Relaxed structures: WV2O6

A uniaxial stress strained WV2O6 along [100]. Positive strain is tensile. The atoms and the rest of the lattice relaxed, so that the only stress is the imposed one.

WV2O6 (P42/mnm), spin-polarized, relaxed in r2SCAN:
{"group": "P4_2/mnm", "cell": {"a": 4.621, "c": 8.867}, "sites": [["O", "4f", 0.205, 0.795, 0.5], ["O", "8j", 0.1995, 0.8005, 0.1602], ["V", "4e", 0, 0, 0.3333], ["W", "2a", 0, 0, 0]]}

WV2O6 (P42/mnm), -1.5% uniaxial strain along [100], spin-polarized, relaxed in r2SCAN:
{"group": "Pnnm", "cell": {"a": 4.551, "b": 4.66, "c": 8.895}, "sites": [["O", "4g", 0.2086, 0.7993, 0.5], ["O", "8h", 0.2047, 0.8054, 0.1601], ["V", "4e", 0, 0, 0.3331], ["W", "2a", 0, 0, 0]]}

WV2O6 (P42/mnm), -1.5% uniaxial strain along [100], spin-polarized, relaxed in PBEsol:
{"group": "Pnnm", "cell": {"a": 4.564, "b": 4.674, "c": 8.62}, "sites": [["O", "4g", 0.2076, 0.8011, 0.5], ["O", "8h", 0.2089, 0.8014, 0.1648], ["V", "4e", 0, 0, 0.3321], ["W", "2a", 0, 0, 0]]}

WV2O6 (P42/mnm), -0.75% uniaxial strain along [100], spin-polarized, relaxed in r2SCAN:
{"group": "Pnnm", "cell": {"a": 4.586, "b": 4.64, "c": 8.883}, "sites": [["O", "4g", 0.2067, 0.7971, 0.5], ["O", "8h", 0.202, 0.8029, 0.1601], ["V", "4e", 0, 0, 0.3332], ["W", "2a", 0, 0, 0]]}

WV2O6 (P42/mnm), -0.75% uniaxial strain along [100], spin-polarized, relaxed in PBEsol:
{"group": "Pnnm", "cell": {"a": 4.599, "b": 4.654, "c": 8.601}, "sites": [["O", "4g", 0.2056, 0.7987, 0.5], ["O", "8h", 0.2064, 0.7987, 0.1649], ["V", "4e", 0, 0, 0.3321], ["W", "2a", 0, 0, 0]]}

WV2O6 (P42/mnm), +0.75% uniaxial strain along [100], spin-polarized, relaxed in r2SCAN:
{"group": "Pnnm", "cell": {"a": 4.601, "b": 4.655, "c": 8.854}, "sites": [["O", "4g", 0.2071, 0.7966, 0.5], ["O", "8h", 0.2019, 0.8029, 0.1602], ["V", "4e", 0, 0, 0.3335], ["W", "2a", 0, 0, 0]]}

WV2O6 (P42/mnm), +0.75% uniaxial strain along [100], spin-polarized, relaxed in PBEsol:
{"group": "Pnnm", "cell": {"a": 4.614, "b": 4.669, "c": 8.559}, "sites": [["O", "4g", 0.2061, 0.7979, 0.5], ["O", "8h", 0.2069, 0.798, 0.1653], ["V", "4e", 0, 0, 0.332], ["W", "2a", 0, 0, 0]]}

WV2O6 (P42/mnm), +1.5% uniaxial strain along [100], spin-polarized, relaxed in r2SCAN:
{"group": "Pnnm", "cell": {"a": 4.583, "b": 4.69, "c": 8.835}, "sites": [["O", "4g", 0.209, 0.7981, 0.5], ["O", "8h", 0.2041, 0.8051, 0.1603], ["V", "4e", 0, 0, 0.3338], ["W", "2a", 0, 0, 0]]}

WV2O6 (P42/mnm), +1.5% uniaxial strain along [100], spin-polarized, relaxed in PBEsol:
{"group": "Pnnm", "cell": {"a": 4.594, "b": 4.704, "c": 8.536}, "sites": [["O", "4g", 0.2084, 0.7994, 0.5], ["O", "8h", 0.2096, 0.7999, 0.1655], ["V", "4e", 0, 0, 0.3319], ["W", "2a", 0, 0, 0]]}

WV2O6 (P42/mnm), +1.5% uniaxial strain along [100], other dimensions held, spin-polarized, relaxed in r2SCAN:
{"group": "Pnnm", "cell": {"a": 4.62, "b": 4.69, "c": 8.867}, "sites": [["O", "4g", 0.2076, 0.7962, 0.5], ["O", "8h", 0.2015, 0.8038, 0.16], ["V", "4e", 0, 0, 0.3339], ["W", "2a", 0, 0, 0]]}

WV2O6 (P42/mnm), +1.5% uniaxial strain along [100], other dimensions held, spin-polarized, relaxed in PBEsol:
{"group": "Pnnm", "cell": {"a": 4.634, "b": 4.704, "c": 8.581}, "sites": [["O", "4g", 0.2065, 0.7978, 0.5], ["O", "8h", 0.2059, 0.7994, 0.1646], ["V", "4e", 0, 0, 0.333], ["W", "2a", 0, 0, 0]]}
